Relaxed structures: GaS

A uniaxial stress strained GaS along [100]. Positive strain is tensile. The atoms and the rest of the lattice relaxed, so that the only stress is the imposed one.

GaS (Pnnm), relaxed in r2SCAN+D4:
{"group": "Pnnm", "cell": {"a": 5.268, "b": 9.233, "c": 3.636}, "sites": [["Ga", "4g", 0.0854, 0.1236, 0], ["S", "4g", 0.1522, 0.6643, 0]]}

GaS (Pnnm), -1% uniaxial strain along [100], relaxed in r2SCAN:
{"group": "Pnnm", "cell": {"a": 5.421, "b": 9.178, "c": 3.655}, "sites": [["Ga", "4g", 0.0802, 0.1252, 0], ["S", "4g", 0.1658, 0.6661, 0]]}

GaS (Pnnm), -1% uniaxial strain along [100], relaxed in PBEsol:
{"group": "Pnnm", "cell": {"a": 5.157, "b": 9.326, "c": 3.632}, "sites": [["Ga", "4g", 0.0875, 0.1228, 0], ["S", "4g", 0.1406, 0.6622, 0]]}

GaS (Pnnm), +1% uniaxial strain along [100], relaxed in r2SCAN:
{"group": "Pnnm", "cell": {"a": 5.53, "b": 9.092, "c": 3.651}, "sites": [["Ga", "4g", 0.0779, 0.1263, 0], ["S", "4g", 0.1726, 0.6668, 0]]}

GaS (Pnnm), +1% uniaxial strain along [100], relaxed in PBEsol:
{"group": "Pnnm", "cell": {"a": 5.261, "b": 9.254, "c": 3.632}, "sites": [["Ga", "4g", 0.084, 0.124, 0], ["S", "4g", 0.1499, 0.6629, 0]]}

GaS (Pnnm), +2% uniaxial strain along [100], relaxed in r2SCAN:
{"group": "Pnnm", "cell": {"a": 5.585, "b": 9.048, "c": 3.649}, "sites": [["Ga", "4g", 0.0769, 0.1269, 0], ["S", "4g", 0.1758, 0.6671, 0]]}

GaS (Pnnm), +2% uniaxial strain along [100], relaxed in PBEsol:
{"group": "Pnnm", "cell": {"a": 5.313, "b": 9.215, "c": 3.631}, "sites": [["Ga", "4g", 0.0824, 0.1246, 0], ["S", "4g", 0.1541, 0.6632, 0]]}

GaS (Pnnm), +2% uniaxial strain along [100], relaxed in r2SCAN+D4:
{"group": "Pnnm", "cell": {"a": 5.371, "b": 9.154, "c": 3.634}, "sites": [["Ga", "4g", 0.0827, 0.1246, 0], ["S", "4g", 0.1598, 0.6649, 0]]}

GaS (Pnnm), +2% uniaxial strain along [100], other dimensions held, relaxed in r2SCAN:
{"group": "Pnnm", "cell": {"a": 5.585, "b": 9.135, "c": 3.653}, "sites": [["Ga", "4g", 0.0757, 0.1267, 0], ["S", "4g", 0.1772, 0.6683, 0]]}

GaS (Pnnm), +2% uniaxial strain along [100], other dimensions held, relaxed in PBEsol:
{"group": "Pnnm", "cell": {"a": 5.313, "b": 9.291, "c": 3.632}, "sites": [["Ga", "4g", 0.0814, 0.1244, 0], ["S", "4g", 0.155, 0.664, 0]]}
